Relaxed structures: SnGeSi4

Films of SnGeSi4 with (100) faces were cut to different thicknesses. Hydrogen caps every broken bond. The in-plane lattice was held at the bulk's, and all atoms relaxed.

SnGeSi4 (I-4m2), relaxed in HSE06:
{"group": "I-4m2", "cell": {"a": 3.995, "c": 17.053}, "sites": [["Ge", "2d", 0, 0.5, 0.75], ["Si", "4e", 0, 0, 0.1693], ["Si", "4f", 0, 0.5, 0.0932], ["Sn", "2b", 0, 0, 0.5]]}

The (100) surface of SnGeSi4 (I-4m2), 4.0 Å film, hydrogen-capped, relaxed in HSE06:
24
Lattice="3.9929 0 0 0 17.0511 0 0 0 17.7323" pbc="T T F"
H 1.996 16.054 6.386
H 0 2.365 6.579
H 1.996 4.824 6.608
H 0 7.883 6.657
H 0 13.638 6.745
H 1.996 10.542 6.831
Si 0 1.526 7.813
Si 1.996 5.691 7.824
Si 0 6.977 7.844
Sn 1.996 17.02 7.804
Si 1.996 11.426 8.034
Ge 0 12.762 8.012
Si 0 2.9 9.698
Ge 1.996 4.237 9.72
Sn 0 8.494 9.929
Si 1.996 10.052 9.92
Si 0 14.217 9.908
Si 1.996 15.502 9.888
H 0 2.017 10.901
H 1.996 5.112 10.988
H 0 13.35 11.125
H 1.996 16.409 11.075
H 1.996 10.89 11.154
H 0 7.528 11.346

The (100) surface of SnGeSi4 (I-4m2), 4.0 Å film, hydrogen-capped, relaxed in PBEsol:
24
Lattice="3.9893 0 0 0 17.013 0 0 0 17.7323" pbc="T T F"
H 1.995 16.008 6.397
H 0 2.368 6.577
H 1.995 4.785 6.605
H 0 7.871 6.64
H 0 13.633 6.743
H 1.995 10.514 6.816
Si 0 1.526 7.824
Si 1.995 5.672 7.824
Si 0 6.955 7.837
Sn 1.995 16.981 7.821
Si 1.995 11.408 8.028
Ge 0 12.741 8.009
Si 0 2.901 9.704
Ge 1.995 4.234 9.724
Sn 0 8.475 9.912
Si 1.995 10.033 9.908
Si 0 14.178 9.909
Si 1.995 15.461 9.896
H 0 2.007 10.916
H 1.995 5.127 10.989
H 0 13.291 11.127
H 1.995 16.377 11.092
H 1.995 10.875 11.155
H 0 7.502 11.335

The (100) surface of SnGeSi4 (I-4m2), 4.0 Å film, hydrogen-capped, relaxed in r2SCAN:
24
Lattice="3.9968 0 0 0 17.0729 0 0 0 17.7323" pbc="T T F"
H 1.998 16.082 6.392
H 0 2.366 6.582
H 1.998 4.821 6.613
H 0 7.883 6.652
H 1.998 10.564 6.829
H 0 13.658 6.753
Si 0 1.533 7.819
Si 1.998 5.693 7.825
Si 0 6.978 7.84
Sn 1.998 17.045 7.814
Si 1.998 11.447 8.033
Ge 0 12.78 8.013
Si 0 2.911 9.7
Ge 1.998 4.243 9.719
Sn 0 8.508 9.918
Si 1.998 10.069 9.913
Si 0 14.23 9.907
Si 1.998 15.515 9.892
H 0 2.028 10.903
H 1.998 5.121 10.98
H 0 13.358 11.12
H 1.998 16.419 11.081
H 1.998 10.903 11.15
H 0 7.545 11.34

The (100) surface of SnGeSi4 (I-4m2), 6.0 Å film, hydrogen-capped, relaxed in HSE06:
30
Lattice="3.9929 0 0 0 17.0511 0 0 0 19.7269" pbc="T T F"
H 1.996 16.204 6.357
H 0 7.76 6.563
H 0 2.475 6.738
H 1.996 4.692 6.718
H 1.996 10.53 6.747
H 0 13.642 6.676
Sn 1.996 0.03 7.833
Si 0 6.925 7.802
Si 0 1.59 7.94
Si 1.996 5.639 7.874
Ge 0 12.754 7.936
Si 1.996 11.412 7.952
Si 0 2.921 9.863
Ge 1.996 4.295 9.863
Sn 0 8.484 9.863
Si 1.996 10.065 9.863
Si 0 14.179 9.863
Si 1.996 15.483 9.863
Si 0 1.59 11.787
Si 1.996 11.412 11.775
Ge 0 12.754 11.791
Sn 1.996 0.03 11.894
Si 1.996 5.639 11.853
Si 0 6.925 11.925
H 0 2.475 12.989
H 1.996 4.692 13.009
H 1.996 10.53 12.98
H 0 13.642 13.05
H 0 7.76 13.163
H 1.996 16.204 13.37

The (100) surface of SnGeSi4 (I-4m2), 6.0 Å film, hydrogen-capped, relaxed in PBEsol:
30
Lattice="3.9893 0 0 0 17.013 0 0 0 19.7269" pbc="T T F"
H 1.995 16.161 6.356
H 0 7.753 6.559
H 0 2.485 6.732
H 1.995 4.657 6.718
H 1.995 10.498 6.74
H 0 13.626 6.678
Sn 1.995 0.031 7.84
Si 0 6.905 7.805
Si 0 1.591 7.944
Si 1.995 5.622 7.877
Ge 0 12.726 7.941
Si 1.995 11.388 7.956
Si 0 2.918 9.863
Ge 1.995 4.287 9.863
Sn 0 8.461 9.863
Si 1.995 10.043 9.863
Si 0 14.146 9.863
Si 1.995 15.447 9.863
Si 0 1.591 11.783
Si 1.995 5.622 11.849
Si 1.995 11.388 11.771
Ge 0 12.726 11.786
Sn 1.995 0.031 11.887
Si 0 6.905 11.922
H 0 2.485 12.995
H 1.995 4.657 13.009
H 1.995 10.498 12.987
H 0 13.626 13.049
H 0 7.753 13.168
H 1.995 16.161 13.371

The (100) surface of SnGeSi4 (I-4m2), 6.0 Å film, hydrogen-capped, relaxed in r2SCAN:
30
Lattice="3.9968 0 0 0 17.0729 0 0 0 19.7269" pbc="T T F"
H 1.998 16.233 6.355
H 0 7.762 6.563
H 0 2.478 6.738
H 1.998 4.694 6.724
H 1.998 10.55 6.747
H 0 13.657 6.686
Sn 1.998 0.032 7.837
Si 0 6.929 7.803
Si 0 1.596 7.942
Si 1.998 5.643 7.878
Ge 0 12.768 7.941
Si 1.998 11.43 7.954
Si 0 2.929 9.863
Ge 1.998 4.3 9.863
Sn 0 8.496 9.863
Si 1.998 10.081 9.863
Si 0 14.195 9.863
Si 1.998 15.498 9.863
Si 0 1.596 11.785
Si 1.998 5.643 11.849
Si 1.998 11.43 11.773
Ge 0 12.768 11.786
Sn 1.998 0.032 11.89
Si 0 6.929 11.924
H 0 2.478 12.989
H 1.998 4.694 13.003
H 1.998 10.55 12.98
H 0 13.657 13.041
H 0 7.762 13.164
H 1.998 16.233 13.372

The (100) surface of SnGeSi4 (I-4m2), 8.0 Å film, hydrogen-capped, relaxed in HSE06:
36
Lattice="3.9929 0 0 0 17.0511 0 0 0 21.7215" pbc="T T F"
H 1.996 16.325 6.268
H 0 7.695 6.56
H 0 13.588 6.631
H 0 2.571 6.791
H 1.996 4.647 6.786
H 1.996 10.471 6.77
Sn 1.996 0.088 7.781
Si 0 6.894 7.821
Si 1.996 5.611 7.928
Ge 0 12.721 7.906
Si 0 1.642 7.96
Si 1.996 11.384 7.953
Si 0 14.188 9.802
Si 1.996 15.491 9.767
Si 0 2.911 9.929
Ge 1.996 4.291 9.94
Sn 0 8.484 9.859
Si 1.996 10.069 9.888
Si 0 1.544 11.834
Si 1.996 11.437 11.793
Ge 0 12.817 11.782
Si 1.996 5.663 11.92
Sn 1.996 17.009 11.863
Si 0 6.966 11.954
Si 0 2.858 13.769
Ge 1.996 4.196 13.815
Si 1.996 10.167 13.762
Si 0 14.136 13.793
Sn 0 8.613 13.941
Si 1.996 15.42 13.9
H 1.996 11.097 14.93
H 0 13.173 14.936
H 0 1.946 14.952
H 1.996 5.063 15.09
H 1.996 16.221 15.162
H 0 7.799 15.453

The (100) surface of SnGeSi4 (I-4m2), 8.0 Å film, hydrogen-capped, relaxed in PBEsol:
36
Lattice="3.9893 0 0 0 17.013 0 0 0 21.7215" pbc="T T F"
H 1.995 16.29 6.268
H 0 7.683 6.556
H 0 13.568 6.631
H 0 2.588 6.789
H 1.995 4.609 6.792
H 1.995 10.434 6.766
Sn 1.995 0.094 7.789
Si 0 6.873 7.827
Si 1.995 5.592 7.937
Ge 0 12.691 7.911
Si 0 1.648 7.966
Si 1.995 11.358 7.958
Si 0 14.158 9.799
Si 1.995 15.456 9.766
Si 0 2.909 9.934
Ge 1.995 4.283 9.948
Sn 0 8.461 9.861
Si 1.995 10.046 9.89
Si 0 1.54 11.832
Si 1.995 11.416 11.787
Ge 0 12.79 11.773
Si 1.995 5.651 11.922
Sn 1.995 16.967 11.861
Si 0 6.949 11.955
Si 0 2.851 13.764
Ge 1.995 4.185 13.811
Si 1.995 10.154 13.755
Si 0 14.098 13.785
Sn 0 8.6 13.932
Si 1.995 15.379 13.895
H 1.995 11.095 14.933
H 0 13.116 14.929
H 0 1.928 14.955
H 1.995 5.061 15.091
H 1.995 16.19 15.166
H 0 7.784 15.454

The (100) surface of SnGeSi4 (I-4m2), 8.0 Å film, hydrogen-capped, relaxed in r2SCAN:
36
Lattice="3.9968 0 0 0 17.0729 0 0 0 21.7215" pbc="T T F"
H 1.998 16.357 6.265
H 0 7.694 6.558
H 0 13.602 6.641
H 0 2.575 6.79
H 1.998 4.649 6.793
H 1.998 10.49 6.772
Sn 1.998 0.091 7.783
Si 0 6.898 7.823
Si 1.998 5.614 7.933
Ge 0 12.735 7.912
Si 0 1.649 7.961
Si 1.998 11.401 7.956
Si 0 14.205 9.802
Si 1.998 15.508 9.766
Si 0 2.919 9.929
Ge 1.998 4.297 9.942
Sn 0 8.496 9.859
Si 1.998 10.085 9.89
Si 0 1.548 11.832
Si 1.998 11.455 11.793
Ge 0 12.833 11.779
Si 1.998 5.668 11.92
Sn 1.998 17.032 11.863
Si 0 6.971 11.955
Si 0 2.864 13.765
Ge 1.998 4.199 13.809
Si 1.998 10.185 13.761
Si 0 14.151 13.788
Sn 0 8.628 13.938
Si 1.998 15.435 13.899
H 0 1.953 14.949
H 1.998 11.111 14.931
H 0 13.185 14.929
H 1.998 5.066 15.08
H 1.998 16.231 15.163
H 0 7.82 15.457
